Relaxed structures: Ga5P2As3

Films of Ga5P2As3 with (100) faces were cut to different thicknesses. Each has the bulk's composition, and bare surfaces. Indices refer to the conventional cell of the ordered crystal (Imm2). On the cubic axes of the simpler crystal in which P and As aren't told apart, (100) is of the type {110}. The in-plane lattice was held at the bulk's, and all atoms relaxed.

The (100) surface of Ga5P2As3 (Imm2), 3.9 Å film, relaxed in PBEsol (Quantum ESPRESSO):
20
Lattice="5.5679 0 0 0 19.698 0 0 0 14.9708" pbc="T T F"
As 1.608 9.849 6.09
As 1.603 5.849 6.168
As 1.603 13.849 6.168
P 1.604 1.929 6.456
P 1.604 17.769 6.456
Ga 2.595 7.866 7.095
Ga 2.595 11.832 7.095
Ga 2.56 3.894 7.259
Ga 2.56 15.804 7.259
Ga 2.549 0 7.355
Ga 5.333 9.849 7.616
Ga 5.344 5.955 7.712
Ga 5.344 13.743 7.712
Ga 5.379 1.983 7.876
Ga 5.379 17.715 7.876
P 4.388 7.92 8.515
P 4.388 11.778 8.515
As 4.387 4 8.803
As 4.387 15.698 8.803
As 4.392 0 8.88

The (100) surface of Ga5P2As3 (Imm2), 5.9 Å film, relaxed in PBEsol (Quantum ESPRESSO):
30
Lattice="5.5679 0 0 0 19.698 0 0 0 16.9417" pbc="T T F"
As 1.356 5.901 6.227
As 1.356 13.797 6.227
P 1.379 1.938 6.325
As 1.368 9.849 6.251
P 1.379 17.76 6.325
Ga 2.548 0 6.858
Ga 2.548 3.879 6.853
Ga 2.618 7.868 6.888
Ga 2.618 11.83 6.888
Ga 2.548 15.819 6.853
As 4.39 0 8.471
Ga 0.311 1.97 8.471
As 4.387 3.945 8.471
Ga 0.236 5.978 8.471
P 4.373 7.898 8.471
Ga 0.199 9.849 8.471
P 4.373 11.8 8.471
Ga 0.236 13.72 8.471
As 4.387 15.753 8.471
Ga 0.311 17.728 8.471
Ga 2.548 0 10.084
Ga 2.548 3.879 10.088
Ga 2.618 7.868 10.054
Ga 2.618 11.83 10.054
Ga 2.548 15.819 10.088
P 1.379 1.938 10.617
P 1.379 17.76 10.617
As 1.356 5.901 10.714
As 1.368 9.849 10.691
As 1.356 13.797 10.714

The (100) surface of Ga5P2As3 (Imm2), 7.9 Å film, relaxed in PBEsol (Quantum ESPRESSO):
40
Lattice="5.5679 0 0 0 19.698 0 0 0 18.9125" pbc="T T F"
As 1.365 5.89 6.189
As 1.383 9.849 6.193
As 1.365 13.808 6.189
P 1.365 1.928 6.351
P 1.365 17.77 6.351
Ga 2.501 0 6.987
Ga 2.489 3.871 6.955
Ga 2.554 7.862 6.965
Ga 2.554 11.836 6.965
Ga 2.489 15.827 6.955
Ga 0.122 5.969 8.322
Ga 0.095 9.849 8.3
Ga 0.122 13.729 8.322
Ga 0.207 1.97 8.41
Ga 0.207 17.728 8.41
As 4.314 3.941 8.533
P 4.316 7.898 8.492
P 4.316 11.8 8.492
As 4.314 15.757 8.533
As 4.318 0 8.57
As 1.534 9.849 10.342
P 1.532 1.951 10.42
As 1.53 5.908 10.379
As 1.53 13.79 10.379
P 1.532 17.747 10.42
Ga 2.991 7.879 10.503
Ga 2.991 11.819 10.503
Ga 2.878 0 10.613
Ga 2.905 3.88 10.591
Ga 2.905 15.817 10.591
Ga 5.338 1.987 11.948
Ga 5.284 9.849 11.925
Ga 5.338 17.711 11.948
Ga 5.273 5.978 11.958
Ga 5.273 13.72 11.958
P 4.149 7.921 12.561
P 4.149 11.777 12.561
As 4.167 0 12.719
As 4.149 3.959 12.724
As 4.149 15.739 12.724
